Relaxed structures: GeO2

A uniaxial stress strained GeO2 along [001]. Positive strain is tensile. The atoms and the rest of the lattice relaxed, so that the only stress is the imposed one.

GeO2 (P42/mnm), -2% uniaxial strain along [001], relaxed in r2SCAN (VASP):
{"group": "P4_2/mnm", "cell": {"a": 4.444, "c": 2.821}, "sites": [["Ge", "2a", 0, 0, 0], ["O", "4f", 0.194, 0.806, 0.5]]}

GeO2 (P42/mnm), -2% uniaxial strain along [001], relaxed in PBEsol (Quantum ESPRESSO):
{"group": "P4_2/mnm", "cell": {"a": 4.463, "c": 2.828}, "sites": [["Ge", "2a", 0, 0, 0], ["O", "4f", 0.1934, 0.8066, 0.5]]}

GeO2 (P42/mnm), -2% uniaxial strain along [001], relaxed in SG4 (VASP):
{"group": "P4_2/mnm", "cell": {"a": 4.456, "c": 2.825}, "sites": [["Ge", "2a", 0, 0, 0], ["O", "4f", 0.1936, 0.8064, 0.5]]}

GeO2 (P42/mnm), -2% uniaxial strain along [001], relaxed in AM05 (VASP):
{"group": "P4_2/mnm", "cell": {"a": 4.463, "c": 2.823}, "sites": [["Ge", "2a", 0, 0, 0], ["O", "4f", 0.1932, 0.8068, 0.5]]}

GeO2 (P42/mnm), -1% uniaxial strain along [001], relaxed in r2SCAN (VASP):
{"group": "P4_2/mnm", "cell": {"a": 4.429, "c": 2.849}, "sites": [["Ge", "2a", 0, 0, 0], ["O", "4f", 0.1941, 0.8059, 0.5]]}

GeO2 (P42/mnm), -1% uniaxial strain along [001], relaxed in SG4 (VASP):
{"group": "P4_2/mnm", "cell": {"a": 4.44, "c": 2.854}, "sites": [["Ge", "2a", 0, 0, 0], ["O", "4f", 0.1937, 0.8063, 0.5]]}

GeO2 (P42/mnm), -1% uniaxial strain along [001], relaxed in AM05 (VASP):
{"group": "P4_2/mnm", "cell": {"a": 4.446, "c": 2.852}, "sites": [["Ge", "2a", 0, 0, 0], ["O", "4f", 0.1934, 0.8066, 0.5]]}

GeO2 (P42/mnm), +1% uniaxial strain along [001], relaxed in r2SCAN (VASP):
{"group": "P4_2/mnm", "cell": {"a": 4.399, "c": 2.907}, "sites": [["Ge", "2a", 0, 0, 0], ["O", "4f", 0.1943, 0.8057, 0.5]]}

GeO2 (P42/mnm), +1% uniaxial strain along [001], relaxed in SG4 (VASP):
{"group": "P4_2/mnm", "cell": {"a": 4.408, "c": 2.911}, "sites": [["Ge", "2a", 0, 0, 0], ["O", "4f", 0.1939, 0.8061, 0.5]]}

GeO2 (P42/mnm), +1% uniaxial strain along [001], relaxed in AM05 (VASP):
{"group": "P4_2/mnm", "cell": {"a": 4.414, "c": 2.909}, "sites": [["Ge", "2a", 0, 0, 0], ["O", "4f", 0.1937, 0.8063, 0.5]]}

GeO2 (P42/mnm), +2% uniaxial strain along [001], relaxed in r2SCAN (VASP):
{"group": "P4_2/mnm", "cell": {"a": 4.385, "c": 2.936}, "sites": [["Ge", "2a", 0, 0, 0], ["O", "4f", 0.1944, 0.8056, 0.5]]}

GeO2 (P42/mnm), +2% uniaxial strain along [001], relaxed in SG4 (VASP):
{"group": "P4_2/mnm", "cell": {"a": 4.392, "c": 2.94}, "sites": [["Ge", "2a", 0, 0, 0], ["O", "4f", 0.1941, 0.806, 0.5]]}

GeO2 (P42/mnm), +2% uniaxial strain along [001], relaxed in AM05 (VASP):
{"group": "P4_2/mnm", "cell": {"a": 4.398, "c": 2.938}, "sites": [["Ge", "2a", 0, 0, 0], ["O", "4f", 0.1939, 0.8061, 0.5]]}

GeO2 (P42/mnm), +2% uniaxial strain along [001], other dimensions held, relaxed in r2SCAN (VASP):
{"group": "P4_2/mnm", "cell": {"a": 4.414, "c": 2.936}, "sites": [["Ge", "2a", 0, 0, 0], ["O", "4f", 0.194, 0.806, 0.5]]}

GeO2 (P42/mnm), +2% uniaxial strain along [001], other dimensions held, relaxed in SG4 (VASP):
{"group": "P4_2/mnm", "cell": {"a": 4.424, "c": 2.94}, "sites": [["Ge", "2a", 0, 0, 0], ["O", "4f", 0.1935, 0.8065, 0.5]]}

GeO2 (P42/mnm), +2% uniaxial strain along [001], other dimensions held, relaxed in AM05 (VASP):
{"group": "P4_2/mnm", "cell": {"a": 4.43, "c": 2.938}, "sites": [["Ge", "2a", 0, 0, 0], ["O", "4f", 0.1933, 0.8067, 0.5]]}
